Crystal record: Pd8PBr (P-4)

Pd8PBr was modelled from Pd8PCl (P-4; itself made from Pd4S by substitution) by replacing Cl by Br.

Method
The DFT code relaxed the cell in PBE, with the DFT code's soft PAW datasets, plane waves to 420 eV, Gaussian smearing of 0.1 eV. A copy was also relaxed with the machine-learned potential PET-OMAD-S.

Computing times, on virtual CPUs of a shared Intel Xeon (Granite Rapids) server
Method | k-points | One run
PBE | 7×7×6 | 2.7 min on 1 CPU
r2SCAN | 7×7×6 | 4.3 min on 1 CPU
PET-OMAD-S | n/a | under 1 s on 1 CPU
One run is the wall time to compute the 10-atom cell from scratch, at fixed geometry with those k-points, plus any analysis of its bands, orbitals and charges, which differs between methods.

The density of states is a broadened average over interpolated bands, and can be 20% or more from the value at the Fermi level itself. The formation energy's elemental references include the Br2 molecule and orthorhombic P.

Structure
data_Pd8PBr
_symmetry_space_group_name_H-M 'P-4'
_symmetry_Int_Tables_number 81
_cell_length_a 5.243
_cell_length_b 5.243
_cell_length_c 5.87
_cell_angle_alpha 90
_cell_angle_beta 90
_cell_angle_gamma 90
loop_
_atom_site_label
_atom_site_fract_x
_atom_site_fract_y
_atom_site_fract_z
P1 0.5 0.5 0.5
Br1 0 0 0
Pd1 0.3786 0.2513 0.1719
Pd2 0.2772 0.1461 0.6343

Properties
Method | Formation energy (eV/atom) | Volume per atom (Å³) | Bulk modulus (GPa) | Density of states at E_F (states/eV per atom)
PBE | −0.138 | 16.14 | n/a | 0.56
PET-OMAD-S | −0.148 | 15.25 | 142 | n/a

It has no band gap in PBE, and the states at the Fermi level are mainly Pd d.

Stability
At 0 K, PET-OMAD-S finds no imaginary vibration in a supercell of 80 atoms.